Relaxed structures: VSnS2Se2

In VSnS2Se2, one Sn atom in 4 was replaced by In, Sb or Bi. All runs used one cell of 24 atoms, in which the atoms and the lattice relaxed.

VSnS2Se2 (P-3m1), spin-polarized, relaxed in r2SCAN+D3(BJ):
{"group": "P-3m1", "cell": {"a": 3.552, "c": 11.999}, "sites": [["S", "2d", "1/3", "2/3", 0.625], ["Se", "2d", "1/3", "2/3", 0.1229], ["Sn", "1b", 0, 0, 0.5], ["V", "1a", 0, 0, 0]]}

VSnS2Se2 (P-3m1), spin-polarized, relaxed in HSE06+D3(BJ):
{"group": "P-3m1", "cell": {"a": 3.52, "c": 11.561}, "sites": [["S", "2d", "1/3", "2/3", 0.3711], ["Se", "2d", "1/3", "2/3", 0.874], ["Sn", "1b", 0, 0, 0.5], ["V", "1a", 0, 0, 0]]}

In substituting for Sn in VSnS2Se2 (P-3m1), 1 in 4, spin-polarized, relaxed in r2SCAN+D3(BJ):
{"group": "P-3m1", "cell": {"a": 7.139, "c": 11.537}, "sites": [["In", "1b", 0, 0, 0.5], ["S", "2d", "1/3", "2/3", 0.3694], ["S", "6i", 0.1694, 0.3389, 0.6296], ["Se", "2d", "1/3", "2/3", 0.8736], ["Se", "6i", 0.1666, 0.3332, 0.1267], ["Sn", "3f", 0, 0.5, 0.5], ["V", "1a", 0, 0, 0], ["V", "3e", 0, 0.5, 0]]}

In substituting for Sn in VSnS2Se2 (P-3m1), 1 in 4, spin-polarized, relaxed in rVV10:
{"group": "P-3m1", "cell": {"a": 7.268, "c": 11.533}, "sites": [["In", "1b", 0, 0, 0.5], ["S", "2d", "1/3", "2/3", 0.3666], ["S", "6i", 0.1692, 0.3383, 0.6322], ["Se", "2d", "1/3", "2/3", 0.8725], ["Se", "6i", 0.1666, 0.3331, 0.128], ["Sn", "3f", 0, 0.5, 0.5], ["V", "1a", 0, 0, 0], ["V", "3e", 0, 0.5, 0]]}

Sb substituting for Sn in VSnS2Se2 (P-3m1), 1 in 4, spin-polarized, relaxed in r2SCAN+D3(BJ):
{"group": "P-3m1", "cell": {"a": 7.119, "c": 11.986}, "sites": [["S", "2d", "1/3", "2/3", 0.3754], ["S", "6i", 0.1691, 0.3381, 0.6269], ["Sb", "1b", 0, 0, 0.5], ["Se", "2d", "1/3", "2/3", 0.8777], ["Se", "6i", 0.1667, 0.3334, 0.1226], ["Sn", "3f", 0, 0.5, 0.5], ["V", "1a", 0, 0, 0], ["V", "3e", 0, 0.5, 0]]}

Sb substituting for Sn in VSnS2Se2 (P-3m1), 1 in 4, spin-polarized, relaxed in rVV10:
{"group": "P-3m1", "cell": {"a": 7.254, "c": 11.902}, "sites": [["S", "2d", "1/3", "2/3", 0.3716], ["S", "6i", 0.1702, 0.3404, 0.631], ["Sb", "1b", 0, 0, 0.5], ["Se", "2d", "1/3", "2/3", 0.8759], ["Se", "6i", 0.1666, 0.3333, 0.1247], ["Sn", "3f", 0, 0.5, 0.5], ["V", "1a", 0, 0, 0], ["V", "3e", 0, 0.5, 0]]}

Sb substituting for Sn in VSnS2Se2 (P-3m1), 1 in 4, spin-polarized, relaxed in HSE06+D3(BJ):
{"group": "P-3m1", "cell": {"a": 7.053, "c": 11.569}, "sites": [["S", "2d", "1/3", "2/3", 0.3717], ["S", "6i", 0.1697, 0.3394, 0.6307], ["Sb", "1b", 0, 0, 0.5], ["Se", "2d", "1/3", "2/3", 0.8746], ["Se", "6i", 0.1665, 0.3331, 0.1258], ["Sn", "3f", 0, 0.5, 0.5], ["V", "1a", 0, 0, 0], ["V", "3e", 0, 0.5, 0]]}

Bi substituting for Sn in VSnS2Se2 (P-3m1), 1 in 4, spin-polarized, relaxed in r2SCAN+D3(BJ):
{"group": "P-3m1", "cell": {"a": 7.166, "c": 11.987}, "sites": [["Bi", "1b", 0, 0, 0.5], ["S", "2d", "1/3", "2/3", 0.3751], ["S", "6i", 0.1751, 0.3502, 0.6292], ["Se", "2d", "1/3", "2/3", 0.8789], ["Se", "6i", 0.1665, 0.3331, 0.1223], ["Sn", "3f", 0, 0.5, 0.5], ["V", "1a", 0, 0, 0], ["V", "3e", 0, 0.5, 0]]}

Bi substituting for Sn in VSnS2Se2 (P-3m1), 1 in 4, spin-polarized, relaxed in rVV10:
{"group": "P-3m1", "cell": {"a": 7.313, "c": 11.777}, "sites": [["Bi", "1b", 0, 0, 0.5], ["S", "2d", "1/3", "2/3", 0.3702], ["S", "6i", 0.1756, 0.3512, 0.6343], ["Se", "2d", "1/3", "2/3", 0.8766], ["Se", "6i", 0.1665, 0.3331, 0.1251], ["Sn", "3f", 0, 0.5, 0.5], ["V", "1a", 0, 0, 0], ["V", "3e", 0, 0.5, 0]]}

Bi substituting for Sn in VSnS2Se2 (P-3m1), 1 in 4, spin-polarized, relaxed in HSE06+D3(BJ):
{"group": "P-3m1", "cell": {"a": 7.113, "c": 11.441}, "sites": [["Bi", "1b", 0, 0, 0.5], ["S", "2d", "1/3", "2/3", 0.37], ["S", "6i", 0.1746, 0.3492, 0.6339], ["Se", "2d", "1/3", "2/3", 0.8737], ["Se", "6i", 0.1653, 0.3305, 0.1268], ["Sn", "3f", 0, 0.5, 0.5], ["V", "1a", 0, 0, 0], ["V", "3e", 0, 0.5, 0]]}
